Computed properties of La2AsF2Cl (P4mm)

The starting structure is that of LaSF (P4/nmm), with S replaced by equal parts of As and Cl in one ordered arrangement.

Method
Structure relaxed by PBE in our DFT code. Also run on that structure: G0W0@PBE (ABINIT). Relaxed separately: the machine-learned potential PET-MAD-S 1.6 and r2SCAN (our DFT code).

Computing times, on virtual CPUs of a shared Intel Xeon (Granite Rapids) server
Method | k-points | One run
PBE (our DFT code) | 6×6×4 | 36 s on 1 CPU
r2SCAN (our DFT code) | 6×6×4 | 33 s on 1 CPU
HSE06 (VASP) | 3×3×2 | not given
G0W0@PBE (ABINIT) | 3×3×2 | not given
PET-MAD-S 1.6 | n/a | under 1 s on 1 CPU
One run is the wall time to compute the 6-atom cell from scratch, at fixed geometry with those k-points, plus any analysis of its bands, orbitals and charges, which differs between methods.

The G0W0@PBE gap is rough, as its k-mesh is coarse.

Structure
data_La2AsF2Cl
_symmetry_space_group_name_H-M 'P4mm'
_symmetry_Int_Tables_number 99
_cell_length_a 4.216
_cell_length_b 4.216
_cell_length_c 6.992
_cell_angle_alpha 90
_cell_angle_beta 90
_cell_angle_gamma 90
loop_
_atom_site_label
_atom_site_fract_x
_atom_site_fract_y
_atom_site_fract_z
F1 0 0.5 0.9719
Cl1 0.5 0.5 0.6645
As1 0 0 0.3598
La1 0 0 0.7898
La2 0.5 0.5 0.2421

Properties
Property | PBE | G0W0@PBE | PET-MAD-S 1.6 | r2SCAN
Band gap (eV) | 0.34 | 0.83 | n/a | 0.60
Formation energy (eV/atom) | −2.803 | n/a | −3.180 | −3.145
Volume per atom (Å³) | 20.72 | n/a | 20.38 | 20.38
Bulk modulus (GPa) | 66 | n/a | 75 | 77
Harmonic-mean electron mass (m_e) | 0.247 | n/a | n/a | 0.319
Shear modulus (GPa) | 28 | n/a | 31 | 35
Highest TO phonon at Γ (cm⁻¹) | 286 | n/a | 288 | 303

In PBE the gap is direct.

Stability
At 0 K, PBE finds no imaginary vibration at the zone centre.